Relaxed structures: Ga7AlAs8

In Ga7AlAs8, one As atom in 16 (site 1 of 6) was replaced by N, Ge or Te. All runs used one cell of 32 atoms, in which the atoms and the lattice relaxed.

Ga7AlAs8 (Pm), relaxed in r2SCAN:
{"group": "Pm", "cell": {"a": 6.589, "b": 7.99, "c": 6.92, "beta": 90.0}, "sites": [["Al", "1b", 0.0003, 0.5, 0.3335], ["As", "1a", 0.126, 0, 0.6662], ["As", "1a", 0.6261, 0, 0.3332], ["As", "1b", 0.126, 0.5, 0.667], ["As", "1b", 0.6263, 0.5, 0.3333], ["As", "2c", 0.126, 0.25, 0.1668], ["As", "2c", 0.6261, 0.25, 0.8333], ["Ga", "1a", 0, 0, 0.3329], ["Ga", "1a", 0.4999, 0, 0.6666], ["Ga", "1b", 0.4997, 0.5, 0.6668], ["Ga", "2c", 0.0002, 0.2497, 0.8335], ["Ga", "2c", 0.4996, 0.2498, 0.1665]]}

Ga7AlAs8 (Pm), relaxed in PBEsol:
{"group": "Pm", "cell": {"a": 6.576, "b": 7.979, "c": 6.91, "beta": 90.0}, "sites": [["Al", "1b", 0.0004, 0.5, 0.3335], ["As", "1a", 0.126, 0, 0.6661], ["As", "1a", 0.6261, 0, 0.3333], ["As", "1b", 0.1261, 0.5, 0.6674], ["As", "1b", 0.6258, 0.5, 0.3333], ["As", "2c", 0.126, 0.2497, 0.1666], ["As", "2c", 0.6261, 0.25, 0.8333], ["Ga", "1a", 0, 0, 0.3329], ["Ga", "1a", 0.5, 0, 0.6666], ["Ga", "1b", 0.4998, 0.5, 0.6669], ["Ga", "2c", 0.0002, 0.2496, 0.8335], ["Ga", "2c", 0.4997, 0.2498, 0.1665]]}

N substituting for As (site 1 of 6) in Ga7AlAs8 (Pm), 1 in 16, relaxed in r2SCAN:
32
Lattice="-6.5029 0.0029 6.8263 6.497 0.0157 6.8207 -6.4923 7.8711 0.0135" pbc="T T T"
As -5.658 5.919 1.159
As -2.419 3.902 2.213
Ga 0.023 0.008 2.311
Ga -3.336 0.016 4.502
Ga -3.335 3.935 4.507
As 0.915 0.058 4.58
As -5.794 3.901 4.578
As 0.923 3.895 4.592
Ga 3.397 0.299 4.735
Ga -6.88 1.967 5.693
As -2.469 1.975 5.669
Ga -0.049 1.975 5.69
As -8.928 5.881 5.696
Ga -6.475 5.95 5.697
As -2.431 5.938 5.692
Ga 0.025 5.88 5.693
Ga 3.396 1.983 7.62
As -5.786 1.974 7.907
Ga -3.326 1.976 7.93
As 0.927 1.98 7.897
As -5.661 5.9 7.983
Ga -3.219 5.869 8.018
Ga -9.719 5.962 8.02
As 4.074 0.049 9.029
Ga 0.025 0.038 9.055
Al -6.475 3.936 9.146
Al 0.031 3.923 9.067
As -2.422 0.093 9.177
As -2.418 3.859 9.182
As 0.7 0.056 11.384
Ga -3.101 3.668 11.569
N -2.432 1.983 12.522

N substituting for As (site 1 of 6) in Ga7AlAs8 (Pm), 1 in 16, relaxed in PBEsol:
32
Lattice="-6.485 0.007 6.8182 6.4849 -0.0008 6.8181 -6.4897 7.8745 0.0036" pbc="T T T"
As -5.652 5.922 1.149
As -2.424 3.896 2.206
Ga 0.024 0.004 2.314
Ga -3.33 0.013 4.497
Ga -3.335 3.933 4.499
As 0.924 0.056 4.576
As -5.791 3.903 4.567
As 0.927 3.887 4.586
Ga 3.4 0.289 4.738
Ga -6.865 1.97 5.682
As -2.469 1.973 5.66
Ga -0.049 1.969 5.682
As -8.918 5.885 5.679
As -2.434 5.936 5.679
Ga 0.019 5.866 5.681
Ga -6.465 5.954 5.682
Ga 3.393 1.966 7.609
As -5.78 1.974 7.896
Ga -3.325 1.97 7.921
As 0.931 1.97 7.888
As -5.653 5.898 7.967
Ga -3.213 5.859 8.007
Ga -9.698 5.962 8.005
Ga 0.03 0.032 9.046
As 4.065 0.041 9.022
Al -6.462 3.937 9.138
Al 0.028 3.909 9.053
As -2.419 0.091 9.173
As -2.421 3.85 9.176
As 0.697 0.046 11.376
Ga -3.087 3.655 11.561
N -2.42 1.975 12.51

Ge substituting for As (site 1 of 6) in Ga7AlAs8 (Pm), 1 in 16, relaxed in r2SCAN:
32
Lattice="-6.6101 -0.0002 6.9259 6.6116 -0.0007 6.9273 -6.6111 7.9636 -0.0013" pbc="T T T"
As -5.775 5.973 1.152
Ga -0.007 0.009 2.305
As -2.47 3.972 2.314
Ga 3.295 0.04 4.619
As -5.754 3.974 4.623
Ga -3.302 3.991 4.614
As 0.83 3.991 4.614
Ga -9.912 7.954 4.612
As -5.78 7.954 4.606
Ga -6.652 1.988 5.783
As -2.463 1.99 5.776
Ga 0.002 1.988 5.783
As -9.08 5.955 5.766
Ga -6.617 5.965 5.774
As -2.468 5.99 5.767
Ga -0.006 5.985 5.775
Ga 3.295 1.989 8.036
As -5.75 1.99 8.075
Ga -3.295 1.989 8.086
As 0.829 1.989 8.096
Ga -9.921 5.961 8.067
As -5.774 5.973 8.079
Ga -3.31 5.985 8.068
As 4.141 0.009 9.241
Al -6.615 3.973 9.235
As -2.469 3.998 9.236
As -9.081 7.947 9.236
Ga -6.618 7.96 9.245
Al -0.005 3.984 9.251
As 0.858 0.007 11.545
Ga -3.317 3.94 11.545
Ge -2.456 1.99 12.706

Ge substituting for As (site 1 of 6) in Ga7AlAs8 (Pm), 1 in 16, relaxed in PBEsol:
32
Lattice="-6.5988 0 6.9078 6.6007 -0.0006 6.9096 -6.6001 7.9598 -0.0012" pbc="T T T"
As -5.765 5.973 1.149
Ga -0.008 0.009 2.297
As -2.47 3.968 2.305
Ga 3.289 0.039 4.612
As -5.741 3.971 4.616
Ga -3.293 3.989 4.606
As 0.828 3.99 4.606
As -5.771 7.949 4.594
Ga -9.892 7.95 4.603
As -9.065 5.952 5.748
As -2.465 5.988 5.749
Ga -6.639 1.987 5.766
As -2.458 1.989 5.76
Ga 0.002 1.986 5.765
Ga -6.608 5.962 5.756
Ga -0.007 5.983 5.757
Ga 3.287 1.988 8.018
Ga -9.903 5.96 8.047
Ga -3.303 5.983 8.047
As -5.737 1.986 8.053
Ga -3.285 1.988 8.068
As 0.827 1.986 8.075
As -5.763 5.973 8.057
As 4.133 0.012 9.214
Al -6.604 3.971 9.208
As -2.469 3.998 9.214
Al -0.005 3.983 9.227
As -9.066 7.942 9.214
Ga -6.608 7.955 9.222
As 0.858 0.008 11.516
Ga -3.312 3.939 11.52
Ge -2.451 1.99 12.669

Te substituting for As (site 1 of 6) in Ga7AlAs8 (Pm), 1 in 16, relaxed in r2SCAN:
32
Lattice="-6.6321 -0.0013 6.9668 6.6205 -0.0015 6.9559 -6.6264 8.0848 0.0039" pbc="T T T"
As -5.803 6.059 1.167
As -2.474 4.069 2.337
Ga -6.633 8.076 2.308
Ga -3.391 7.906 4.535
As -5.768 4.068 4.637
As 0.79 4.055 4.634
As -5.833 8.066 4.639
Ga -3.288 -0.001 4.661
Ga -3.29 4.041 4.66
Ga -6.401 2.017 5.803
As -2.473 2.021 5.808
Ga 0.009 2.017 5.798
As -2.475 6.046 5.813
As -9.102 6.079 5.818
Ga -6.631 6.053 5.811
Ga -0.004 6.071 5.806
Ga -3.31 2.02 8.13
As 0.786 2.023 8.144
Ga -9.969 6.051 8.117
As -5.809 6.065 8.128
Ga -3.343 6.075 8.111
As -5.78 2.022 8.165
Ga 3.23 2.02 8.324
As -2.48 4.061 9.242
As -9.11 8.065 9.247
Al -6.639 4.051 9.273
Al -0.013 4.054 9.285
Ga -6.639 8.072 9.287
As -2.484 8.056 9.299
Ga -3.399 4.216 11.497
As -5.771 8.052 11.596
Te -2.484 2.019 12.757

Te substituting for As (site 1 of 6) in Ga7AlAs8 (Pm), 1 in 16, relaxed in PBEsol:
32
Lattice="-6.6176 -0.0014 6.9575 6.6059 -0.0012 6.9464 -6.6116 8.0697 0.0041" pbc="T T T"
As -5.79 6.05 1.165
As -2.472 4.064 2.333
Ga -6.617 8.06 2.306
Ga -3.382 7.895 4.529
As 0.786 4.046 4.632
As -5.754 4.061 4.633
As -5.822 8.052 4.633
Ga -3.28 -0.001 4.653
Ga -3.282 4.034 4.653
Ga -6.387 2.012 5.796
As -2.469 2.017 5.799
Ga 0.008 2.012 5.791
Ga -6.616 6.042 5.805
As -2.469 6.036 5.807
As -9.082 6.067 5.813
Ga -0.004 6.061 5.799
Ga -3.303 2.016 8.117
As 0.784 2.017 8.13
Ga -9.947 6.042 8.107
As -5.796 6.057 8.117
Ga -3.335 6.064 8.1
As -5.768 2.016 8.155
Ga 3.224 2.015 8.309
As -2.478 4.052 9.227
As -9.089 8.052 9.233
Al -6.623 4.044 9.261
Al -0.012 4.046 9.273
As -2.477 8.039 9.286
Ga -6.623 8.058 9.275
Ga -3.391 4.206 11.482
As -5.758 8.035 11.578
Te -2.478 2.016 12.74
